Relaxed structures: Sc2ZrNiAu2Al3

Films of Sc2ZrNiAu2Al3 with (010) faces were cut to different thicknesses. Each has the bulk's composition, and bare surfaces. Indices refer to the conventional cell of the ordered crystal (Amm2). On the hexagonal axes of the simpler crystal in which Sc and Zr aren't told apart, (010) is of the type {10-10}. The in-plane lattice was held at the bulk's, and all atoms relaxed.

Sc2ZrNiAu2Al3 (Amm2), relaxed in PBEsol:
{"group": "Amm2", "cell": {"a": 3.496, "b": 12.449, "c": 7.11}, "sites": [["Al", "2b", 0.5, 0, 0.0456], ["Al", "4e", 0.5, 0.122, 0.6808], ["Au", "4e", 0.5, 0.1684, 0.3019], ["Ni", "2a", 0, 0, 0.7994], ["Sc", "4d", 0, 0.1967, 0.9995], ["Zr", "2a", 0, 0, 0.4085]]}

Sc2ZrNiAu2Al3 (Amm2), relaxed in r2SCAN+rVV10:
{"group": "Amm2", "cell": {"a": 3.548, "b": 12.421, "c": 7.094}, "sites": [["Al", "2b", 0.5, 0, 0.0425], ["Al", "4e", 0.5, 0.1206, 0.6826], ["Au", "4e", 0.5, 0.1683, 0.3023], ["Ni", "2a", 0, 0, 0.799], ["Sc", "4d", 0, 0.1977, 0.0005], ["Zr", "2a", 0, 0, 0.4059]]}

The (010) surface of Sc2ZrNiAu2Al3 (Amm2), 6.2 Å film, relaxed in r2SCAN:
9
Lattice="3.5628 0 0 0 7.1089 0 0 0 17.897" pbc="T T F"
Sc 0 3.604 6.642
Au 1.781 1.401 6.971
Al 1.781 5.812 7.477
Zr 0 0.566 8.948
Al 1.781 3.298 8.948
Ni 0 4.941 8.948
Al 1.781 5.812 10.42
Au 1.781 1.401 10.926
Sc 0 3.604 11.255

The (010) surface of Sc2ZrNiAu2Al3 (Amm2), 6.2 Å film, relaxed in PBEsol:
9
Lattice="3.4955 0 0 0 7.1097 0 0 0 17.897" pbc="T T F"
Sc 0 3.599 6.624
Au 1.748 1.4 6.957
Al 1.748 5.829 7.436
Zr 0 0.579 8.948
Al 1.748 3.263 8.948
Ni 0 4.945 8.948
Al 1.748 5.829 10.461
Au 1.748 1.4 10.94
Sc 0 3.599 11.273

The (010) surface of Sc2ZrNiAu2Al3 (Amm2), 6.2 Å film, relaxed in r2SCAN+rVV10:
9
Lattice="3.5497 0 0 0 7.0931 0 0 0 17.897" pbc="T T F"
Sc 0 3.593 6.623
Au 1.775 1.398 6.971
Al 1.775 5.801 7.462
Zr 0 0.57 8.948
Al 1.775 3.287 8.948
Ni 0 4.931 8.948
Al 1.775 5.801 10.435
Au 1.775 1.398 10.926
Sc 0 3.593 11.274

The (010) surface of Sc2ZrNiAu2Al3 (Amm2), 12.5 Å film, relaxed in r2SCAN:
18
Lattice="3.5628 0 0 0 7.1089 0 0 0 24.122" pbc="T T F"
Sc 0 3.609 6.603
Au 1.781 1.419 6.927
Al 1.781 5.801 7.486
Zr 0 0.624 8.9
Al 1.781 3.264 8.985
Ni 0 4.951 9.011
Al 1.781 5.817 10.466
Au 1.781 1.406 11.016
Sc 0 3.547 11.438
Sc 0 7.102 12.684
Au 1.781 4.961 13.106
Al 1.781 2.263 13.656
Ni 0 1.397 15.111
Al 1.781 6.819 15.137
Zr 0 4.178 15.222
Al 1.781 2.247 16.636
Au 1.781 4.974 17.195
Sc 0 0.055 17.519

The (010) surface of Sc2ZrNiAu2Al3 (Amm2), 12.5 Å film, relaxed in PBEsol:
18
Lattice="3.4955 0 0 0 7.1097 0 0 0 24.122" pbc="T T F"
Sc 0 3.594 6.587
Au 1.748 1.413 6.915
Al 1.748 5.811 7.455
Zr 0 0.621 8.895
Al 1.748 3.238 8.973
Ni 0 4.956 9.005
Al 1.748 5.838 10.484
Au 1.748 1.411 11.02
Sc 0 3.561 11.421
Sc 0 0.006 12.701
Au 1.748 4.966 13.102
Al 1.748 2.283 13.638
Ni 0 1.401 15.117
Al 1.748 6.793 15.149
Zr 0 4.175 15.227
Al 1.748 2.256 16.667
Au 1.748 4.968 17.207
Sc 0 0.039 17.535

The (010) surface of Sc2ZrNiAu2Al3 (Amm2), 12.5 Å film, relaxed in r2SCAN+rVV10:
18
Lattice="3.5497 0 0 0 7.0931 0 0 0 24.122" pbc="T T F"
Sc 0 3.598 6.598
Au 1.775 1.414 6.936
Al 1.775 5.791 7.482
Zr 0 0.626 8.909
Al 1.775 3.254 8.986
Ni 0 4.941 9.013
Al 1.775 5.805 10.471
Au 1.775 1.403 11.019
Sc 0 3.539 11.438
Sc 0 7.086 12.684
Au 1.775 4.949 13.103
Al 1.775 2.258 13.651
Ni 0 1.395 15.109
Al 1.775 6.801 15.136
Zr 0 4.172 15.213
Al 1.775 2.245 16.64
Au 1.775 4.961 17.186
Sc 0 0.052 17.524

The (010) surface of Sc2ZrNiAu2Al3 (Amm2), 18.7 Å film, relaxed in r2SCAN:
27
Lattice="3.5628 0 0 0 7.1089 0 0 0 30.3471" pbc="T T F"
Sc 0 3.614 6.593
Au 1.781 1.423 6.925
Al 1.781 5.811 7.475
Zr 0 0.631 8.9
Al 1.781 3.264 8.978
Ni 0 4.954 8.997
Al 1.781 5.821 10.459
Au 1.781 1.405 11.026
Sc 0 3.547 11.417
Sc 0 7.098 12.694
Au 1.781 4.955 13.086
Al 1.781 2.245 13.673
Ni 0 1.424 15.174
Zr 0 4.215 15.174
Al 1.781 6.804 15.174
Al 1.781 2.245 16.674
Au 1.781 4.955 17.261
Sc 0 7.098 17.653
Sc 0 3.547 18.931
Au 1.781 1.405 19.321
Al 1.781 5.821 19.888
Zr 0 0.631 21.447
Al 1.781 3.264 21.369
Ni 0 4.954 21.35
Al 1.781 5.811 22.872
Au 1.781 1.423 23.422
Sc 0 3.614 23.754

The (010) surface of Sc2ZrNiAu2Al3 (Amm2), 18.7 Å film, relaxed in PBEsol:
27
Lattice="3.4955 0 0 0 7.1097 0 0 0 30.3471" pbc="T T F"
Sc 0 3.597 6.583
Au 1.748 1.416 6.914
Al 1.748 5.818 7.449
Zr 0 0.624 8.896
Al 1.748 3.238 8.968
Ni 0 4.957 8.994
Al 1.748 5.841 10.477
Au 1.748 1.411 11.027
Sc 0 3.561 11.399
Sc 0 -0.001 12.705
Au 1.748 4.96 13.083
Al 1.748 2.261 13.651
Ni 0 1.424 15.174
Zr 0 4.202 15.174
Al 1.748 6.784 15.174
Al 1.748 2.261 16.696
Au 1.748 4.96 17.264
Sc 0 -0.001 17.642
Sc 0 3.561 18.948
Au 1.748 1.411 19.32
Al 1.748 5.841 19.87
Al 1.748 3.238 21.379
Ni 0 4.957 21.353
Zr 0 0.624 21.452
Al 1.748 5.818 22.899
Au 1.748 1.416 23.433
Sc 0 3.597 23.764

The (010) surface of Sc2ZrNiAu2Al3 (Amm2), 18.7 Å film, relaxed in r2SCAN+rVV10:
27
Lattice="3.5497 0 0 0 7.0931 0 0 0 30.3471" pbc="T T F"
Sc 0 3.602 6.597
Au 1.775 1.419 6.941
Al 1.775 5.801 7.48
Zr 0 0.632 8.916
Al 1.775 3.255 8.986
Ni 0 4.943 9.007
Al 1.775 5.809 10.471
Au 1.775 1.403 11.036
Sc 0 3.539 11.424
Sc 0 7.083 12.701
Au 1.775 4.944 13.089
Al 1.775 2.242 13.673
Ni 0 1.42 15.174
Zr 0 4.206 15.174
Al 1.775 6.786 15.174
Al 1.775 2.242 16.674
Au 1.775 4.944 17.258
Sc 0 7.083 17.646
Sc 0 3.539 18.923
Au 1.775 1.403 19.311
Al 1.775 5.809 19.876
Ni 0 4.943 21.34
Zr 0 0.632 21.431
Al 1.775 3.255 21.361
Al 1.775 5.801 22.867
Au 1.775 1.419 23.406
Sc 0 3.602 23.75
